Crystal record: In2AuSb3 (Cm)

This crystal was modelled from In2AlSb3 (Imm2; itself made from InSb by substitution) by replacing Al by Au, then rearranging the Au and In atoms into a pattern of space group Cm.

How was it computed?
Structure relaxed by PBEsol in our DFT code. Relaxed separately: the machine-learned potential PET-OMat-S.

Computing times, on virtual CPUs of a shared Intel Xeon (Granite Rapids) server
Method | k-points | One run
PBEsol (our DFT code) | 5×5×5 | 4.6 min on 2 CPUs
LAK (VASP) | 5×5×5 | not given
PET-OMat-S | n/a | under 1 s on 1 CPU
One run is the wall time to compute the 12-atom cell from scratch, at fixed geometry with those k-points, plus any analysis of its bands, orbitals and charges, which differs between methods.

The density of states is a broadened average over interpolated bands, and can be 20% or more from the value at the Fermi level itself. The k-mesh alone can make changes of about 3% in the density of states, so its trend here is hardly resolved.

Where are the atoms?
The crystal is monoclinic (Cm). Its primitive cell in extended XYZ format, in Å:
12
Lattice="4.4849 0 6.4199 -4.5193 0 6.4505 -2.2424 -6.7395 -3.2099" pbc="T T T"
In 2.216 0 3.225
In -2.173 0 3.149
In -0.024 -2.261 0.025
In 2.219 -4.478 3.235
Au -0.026 -2.234 6.436
Au -2.269 -4.505 3.226
Sb -2.182 -2.243 7.997
Sb -2.38 -2.409 1.597
Sb -0.138 -4.33 4.807
Sb -4.424 -4.497 4.787
Sb 0.013 0 5.004
Sb 0.018 0 11.24

What does the calculation predict?
Property | PBEsol | PET-OMat-S
Formation energy (eV/atom) | 0.048 | −0.008
Volume per atom (Å³) | 32.54 | 34.23
Bulk modulus (GPa) | n/a | 41
Density of states within 0.4 eV of E_F (states/eV per atom) | 0.47 | n/a

It has no band gap in PBEsol.

What is known of its stability?
At 0 K, PET-OMat-S finds no imaginary vibration at the zone centre. In PBEsol it is unstable against its elements.